Relaxed structures: AuSn

Films of AuSn with (10-10) faces were cut to different thicknesses. Each has the bulk's composition, and bare surfaces. The in-plane lattice was held at the bulk's, and all atoms relaxed.

The (10-10) surface of AuSn (P63/mmc), 18.8 Å film, relaxed in PBEsol:
20
Lattice="4.3362 0 0 0 5.5404 0 0 0 30.5245" pbc="T T F"
Sn 0 1.385 6.672
Au 2.168 2.778 7.809
Au 2.168 5.533 7.809
Sn 0 4.155 8.938
Sn 2.168 1.385 10.304
Au 0 2.782 11.515
Au 0 5.529 11.515
Sn 2.168 4.155 12.771
Sn 0 1.385 14.001
Au 2.168 0 15.262
Au 2.168 2.77 15.262
Sn 0 4.155 16.523
Sn 2.168 1.385 17.753
Au 0 0.011 19.009
Au 0 2.759 19.009
Sn 2.168 4.155 20.221
Sn 0 1.385 21.586
Au 2.168 0.008 22.715
Au 2.168 2.762 22.715
Sn 0 4.155 23.852
